Relaxed structures: LiBeIrCu

The amount of Ni in LiBeIrCu was varied, by putting it in place of one Ir atom in cells of 32 and 16 atoms. In each cell the atoms and the lattice relaxed.

LiBeIrCu (F-43m), relaxed in PBEsol (Quantum ESPRESSO):
{"group": "F-43m", "cell": {"a": 5.519}, "sites": [["Be", "4b", 0, 0, 0.5], ["Cu", "4c", 0.25, 0.25, 0.25], ["Ir", "4d", 0.25, 0.25, 0.75], ["Li", "4a", 0, 0, 0]]}

LiBeIrCu (F-43m), relaxed in LDA (VASP):
{"group": "F-43m", "cell": {"a": 5.476}, "sites": [["Be", "4b", 0, 0, 0.5], ["Cu", "4c", 0.25, 0.25, 0.25], ["Ir", "4d", 0.25, 0.25, 0.75], ["Li", "4a", 0, 0, 0]]}

Ni substituting for Ir in LiBeIrCu (F-43m), 12.5% Ni, relaxed in PBEsol (Quantum ESPRESSO):
{"group": "F-43m", "cell": {"a": 11.016}, "sites": [["Be", "16e", 0.125, 0.125, 0.375], ["Be", "16e", 0.127, 0.127, 0.873], ["Cu", "4c", 0.25, 0.25, 0.25], ["Cu", "4d", 0.25, 0.25, 0.75], ["Cu", "24f", 0, 0, 0.2494], ["Ir", "4b", 0, 0, 0.5], ["Ir", "24g", 0.0007, 0.25, 0.25], ["Li", "16e", 0.1214, 0.1214, 0.1214], ["Li", "16e", 0.125, 0.125, 0.625], ["Ni", "4a", 0, 0, 0]]}

Ni substituting for Ir in LiBeIrCu (F-43m), 25% Ni, relaxed in PBEsol (Quantum ESPRESSO):
{"group": "P-43m", "cell": {"a": 5.492}, "sites": [["Be", "4e", 0.2545, 0.2545, 0.7455], ["Cu", "1b", 0.5, 0.5, 0.5], ["Cu", "3d", 0, 0, 0.5], ["Ir", "3c", 0, 0.5, 0.5], ["Li", "4e", 0.2428, 0.2428, 0.2428], ["Ni", "1a", 0, 0, 0]]}

Ni substituting for Ir in LiBeIrCu (F-43m), 25% Ni, relaxed in LDA (VASP):
{"group": "P-43m", "cell": {"a": 5.448}, "sites": [["Be", "4e", 0.254, 0.254, 0.746], ["Cu", "1b", 0.5, 0.5, 0.5], ["Cu", "3d", 0, 0, 0.5], ["Ir", "3c", 0, 0.5, 0.5], ["Li", "4e", 0.2422, 0.2422, 0.2422], ["Ni", "1a", 0, 0, 0]]}
